Computed properties of Ta2Mn2Cr3Ru (Pmmm)

Ta2Mn2Cr3Ru was modelled from V4Cr3Ru (Pmmm) by replacing 50% of the V by Mn in an ordered pattern, then replacing V by Ta.

We optimised the atoms and lattice with plane-wave PBEsol in our DFT code, keeping the symmetry. For comparison we relaxed it with the machine-learned potential MACE-MPA-0.

Computing times, on virtual CPUs of a shared AMD EPYC server
Method | k-points | One run
PBEsol (our DFT code) | 12×8×4 | 1.7 min on 1 CPU
rMS-RPBEl (VASP) | 12×8×4 | not given
MACE-MPA-0 | n/a | under 1 s on 1 CPU
PBEsol+DMFT (w2dynamics) | 12×8×4 | not given
One run is the wall time to compute the 8-atom cell from scratch, at fixed geometry with those k-points, plus any analysis of its bands, orbitals and charges, which differs between methods. DMFT's k-points and times are for primitive cells, which can have fewer atoms, and one run covers its bands and all the iterations of its loop.

The formation energy's elemental references include antiferromagnetic fcc Mn. Bulk Ta2Mn2Cr3Ru was computed with parallel spins. At its relaxed geometry under PBEsol, one antiparallel start ends about 20 meV per magnetic atom higher, and no other order was tried.

The crystal is orthorhombic, Pmmm (No. 47), with a = 3.025 Å, b = 4.196 Å, c = 8.383 Å. Its sites are Mn 1a (0, 0, 0), 1c (0, 0, 1/2); Ta 2r (0, 1/2, 0.245); Cr 1f (1/2, 1/2, 0), 2s (1/2, 0, 0.244); Ru 1h (1/2, 1/2, 1/2).

Property | Method and value
Formation energy (eV/atom) | MACE-MPA-0 gives −0.007
Volume per atom (Å³) | MACE-MPA-0 gives 14.15
Bulk modulus (GPa) | MACE-MPA-0 gives 197

The hybrid HSE06 in our DFT code has no result, as its electronic state failed the program's own checks. The hybrid HISS in our DFT code has no result, as its electronic state failed the program's own checks. Dynamical mean-field theory (PBEsol+DMFT in w2dynamics; U = 4.5 eV and J = 0.7 eV on Cr d; U = 6 eV and J = 0.76 eV on Mn d; U = 4.7 eV and J = 0.62 eV on Ru d) describes the paramagnet at 600 K. Such results depend on U and J. The paramagnet is a metal whose carriers scatter off the localised d electrons of Mn, so no mass enhancement is given. It has unscreened d moments of up to 2.8 μB.

At 0 K, MACE-MPA-0 finds no imaginary vibration in a supercell of 64 atoms. In PBEsol it is unstable against its elements.